Relaxed structures: CdHgZn3Te5

In CdHgZn3Te5, every Te atom was replaced by O, S or Se. Each began in the structure of CdHgZn3Te5, and the atoms and the lattice relaxed within its symmetry.

CdHgZn3Te5 (R3m), relaxed in r2SCAN (VASP):
{"group": "R3m", "cell": {"a": 4.443, "c": 54.846}, "sites": [["Cd", "3a", 0, 0, 0.0982], ["Hg", "3a", 0, 0, 0.5035], ["Te", "3a", 0, 0, 0.1495], ["Te", "3a", 0, 0, 0.3482], ["Te", "3a", 0, 0, 0.5548], ["Te", "3a", 0, 0, 0.7448], ["Te", "3a", 0, 0, 0.9514], ["Zn", "3a", 0, 0, 0.2999], ["Zn", "3a", 0, 0, 0.6966], ["Zn", "3a", 0, 0, 0.903]]}

CdHgZn3Te5 (R3m), relaxed in PBEsol (VASP):
{"group": "R3m", "cell": {"a": 4.409, "c": 54.328}, "sites": [["Cd", "3a", 0, 0, 0.0982], ["Hg", "3a", 0, 0, 0.5034], ["Te", "3a", 0, 0, 0.1496], ["Te", "3a", 0, 0, 0.3483], ["Te", "3a", 0, 0, 0.5548], ["Te", "3a", 0, 0, 0.7449], ["Te", "3a", 0, 0, 0.9515], ["Zn", "3a", 0, 0, 0.2999], ["Zn", "3a", 0, 0, 0.6966], ["Zn", "3a", 0, 0, 0.903]]}

CdHgZn3Te5 (R3m), relaxed in LDA (SIESTA):
{"group": "R3m", "cell": {"a": 4.392, "c": 53.999}, "sites": [["Cd", "3a", 0, 0, 0.0983], ["Hg", "3a", 0, 0, 0.5029], ["Te", "3a", 0, 0, 0.1495], ["Te", "3a", 0, 0, 0.3485], ["Te", "3a", 0, 0, 0.5544], ["Te", "3a", 0, 0, 0.7453], ["Te", "3a", 0, 0, 0.9515], ["Zn", "3a", 0, 0, 0.2999], ["Zn", "3a", 0, 0, 0.6968], ["Zn", "3a", 0, 0, 0.9029]]}

CdHgZn3O5 (R3m), relaxed in PBEsol (VASP):
{"group": "R3m", "cell": {"a": 3.316, "c": 42.836}, "sites": [["Cd", "3a", 0, 0, 0.0963], ["Hg", "3a", 0, 0, 0.5075], ["O", "3a", 0, 0, 0.1463], ["O", "3a", 0, 0, 0.3463], ["O", "3a", 0, 0, 0.5594], ["O", "3a", 0, 0, 0.7395], ["O", "3a", 0, 0, 0.9526], ["Zn", "3a", 0, 0, 0.3007], ["Zn", "3a", 0, 0, 0.6945], ["Zn", "3a", 0, 0, 0.9069]]}

CdHgZn3S5 (R3m), relaxed in r2SCAN (VASP):
{"group": "R3m", "cell": {"a": 3.934, "c": 49.069}, "sites": [["Cd", "3a", 0, 0, 0.9026], ["Hg", "3a", 0, 0, 0.495], ["S", "3a", 0, 0, 0.0481], ["S", "3a", 0, 0, 0.2571], ["S", "3a", 0, 0, 0.4435], ["S", "3a", 0, 0, 0.6525], ["S", "3a", 0, 0, 0.8513], ["Zn", "3a", 0, 0, 0.0956], ["Zn", "3a", 0, 0, 0.3044], ["Zn", "3a", 0, 0, 0.7]]}

CdHgZn3Se5 (R3m), relaxed in r2SCAN (VASP):
{"group": "R3m", "cell": {"a": 4.13, "c": 51.302}, "sites": [["Cd", "3a", 0, 0, 0.9024], ["Hg", "3a", 0, 0, 0.4955], ["Se", "3a", 0, 0, 0.0482], ["Se", "3a", 0, 0, 0.2565], ["Se", "3a", 0, 0, 0.444], ["Se", "3a", 0, 0, 0.6522], ["Se", "3a", 0, 0, 0.8511], ["Zn", "3a", 0, 0, 0.0961], ["Zn", "3a", 0, 0, 0.3041], ["Zn", "3a", 0, 0, 0.6999]]}

CdHgZn3Se5 (R3m), relaxed in PBEsol (VASP):
{"group": "R3m", "cell": {"a": 4.109, "c": 50.918}, "sites": [["Cd", "3a", 0, 0, 0.9023], ["Hg", "3a", 0, 0, 0.4957], ["Se", "3a", 0, 0, 0.0482], ["Se", "3a", 0, 0, 0.2563], ["Se", "3a", 0, 0, 0.4442], ["Se", "3a", 0, 0, 0.6521], ["Se", "3a", 0, 0, 0.851], ["Zn", "3a", 0, 0, 0.0962], ["Zn", "3a", 0, 0, 0.3041], ["Zn", "3a", 0, 0, 0.7]]}

CdHgZn3Se5 (R3m), relaxed in LDA (SIESTA):
{"group": "R3m", "cell": {"a": 4.089, "c": 50.558}, "sites": [["Cd", "3a", 0, 0, 0.0976], ["Hg", "3a", 0, 0, 0.504], ["Se", "3a", 0, 0, 0.1489], ["Se", "3a", 0, 0, 0.3481], ["Se", "3a", 0, 0, 0.5557], ["Se", "3a", 0, 0, 0.744], ["Se", "3a", 0, 0, 0.952], ["Zn", "3a", 0, 0, 0.2999], ["Zn", "3a", 0, 0, 0.696], ["Zn", "3a", 0, 0, 0.9038]]}
